Relaxed structures: ZrV2C2

In ZrV2C2, every Zr atom was replaced by Ti, Hf or Ta. Each began in the structure of ZrV2C2, and the atoms and the lattice relaxed within its symmetry.

ZrV2C2 (Immm), relaxed in rVV10 (Quantum ESPRESSO):
{"group": "Immm", "cell": {"a": 3.138, "b": 4.029, "c": 9.935}, "sites": [["C", "4j", 0, 0.5, 0.3292], ["V", "4i", 0, 0, 0.3041], ["Zr", "2a", 0, 0, 0]]}

ZrV2C2 (Immm), relaxed in r2SCAN-L (VASP):
{"group": "Immm", "cell": {"a": 3.12, "b": 4.006, "c": 9.894}, "sites": [["C", "4j", 0, 0.5, 0.3291], ["V", "4i", 0, 0, 0.304], ["Zr", "2a", 0, 0, 0]]}

TiV2C2 (Immm), relaxed in r2SCAN-L (VASP):
{"group": "Immm", "cell": {"a": 3.002, "b": 4.018, "c": 9.206}, "sites": [["C", "4j", 0, 0.5, 0.3347], ["Ti", "2a", 0, 0, 0], ["V", "4i", 0, 0, 0.3117]]}

TiV2C2 (Immm), relaxed in HSE06 (our DFT code):
{"group": "Immm", "cell": {"a": 2.972, "b": 3.973, "c": 9.156}, "sites": [["C", "4j", 0, 0.5, 0.3344], ["Ti", "2a", 0, 0, 0], ["V", "4i", 0, 0, 0.3102]]}

HfV2C2 (Immm), relaxed in r2SCAN-L (VASP):
{"group": "Immm", "cell": {"a": 3.098, "b": 4.002, "c": 9.744}, "sites": [["C", "4j", 0, 0.5, 0.331], ["Hf", "2a", 0, 0, 0], ["V", "4i", 0, 0, 0.3062]]}

HfV2C2 (Immm), relaxed in HSE06 (our DFT code):
{"group": "Immm", "cell": {"a": 3.076, "b": 3.963, "c": 9.725}, "sites": [["C", "4j", 0, 0.5, 0.3296], ["Hf", "2a", 0, 0, 0], ["V", "4i", 0, 0, 0.3049]]}

TaV2C2 (Immm), relaxed in PBEsol (our DFT code):
{"group": "Immm", "cell": {"a": 2.996, "b": 4.005, "c": 9.303}, "sites": [["C", "4j", 0, 0.5, 0.3318], ["Ta", "2a", 0, 0, 0], ["V", "4i", 0, 0, 0.311]]}

TaV2C2 (Immm), relaxed in rVV10 (Quantum ESPRESSO):
{"group": "Immm", "cell": {"a": 3.039, "b": 4.06, "c": 9.42}, "sites": [["C", "4j", 0, 0.5, 0.332], ["Ta", "2a", 0, 0, 0], ["V", "4i", 0, 0, 0.3115]]}

TaV2C2 (Immm), relaxed in r2SCAN-L (VASP):
{"group": "Immm", "cell": {"a": 3.02, "b": 4.035, "c": 9.386}, "sites": [["C", "4j", 0, 0.5, 0.3321], ["Ta", "2a", 0, 0, 0], ["V", "4i", 0, 0, 0.3114]]}

TaV2C2 (Immm), relaxed in HSE06 (our DFT code):
{"group": "Immm", "cell": {"a": 2.99, "b": 3.972, "c": 9.415}, "sites": [["C", "4j", 0, 0.5, 0.3317], ["Ta", "2a", 0, 0, 0], ["V", "4i", 0, 0, 0.3087]]}

TaV2C2 (Immm), held on the lattice of ZrV2C2, relaxed in r2SCAN (our DFT code):
{"group": "Immm", "cell": {"a": 3.114, "b": 3.996, "c": 9.9}, "sites": [["C", "4j", 0, 0.5, 0.3365], ["Ta", "2a", 0, 0, 0], ["V", "4i", 0, 0, 0.3004]]}

TaV2C2 (Immm), held on the lattice of ZrV2C2, relaxed in PBEsol (our DFT code):
{"group": "Immm", "cell": {"a": 3.09, "b": 3.979, "c": 9.799}, "sites": [["C", "4j", 0, 0.5, 0.3359], ["Ta", "2a", 0, 0, 0], ["V", "4i", 0, 0, 0.3015]]}

TaV2C2 (Immm), held on the lattice of ZrV2C2, relaxed in r2SCAN-L (VASP):
{"group": "Immm", "cell": {"a": 3.12, "b": 4.006, "c": 9.895}, "sites": [["C", "4j", 0, 0.5, 0.3364], ["Ta", "2a", 0, 0, 0], ["V", "4i", 0, 0, 0.3012]]}

TaV2C2 (Immm), held on the lattice of ZrV2C2, relaxed in HSE06 (our DFT code):
{"group": "Immm", "cell": {"a": 3.092, "b": 3.969, "c": 9.838}, "sites": [["C", "4j", 0, 0.5, 0.3348], ["Ta", "2a", 0, 0, 0], ["V", "4i", 0, 0, 0.3011]]}
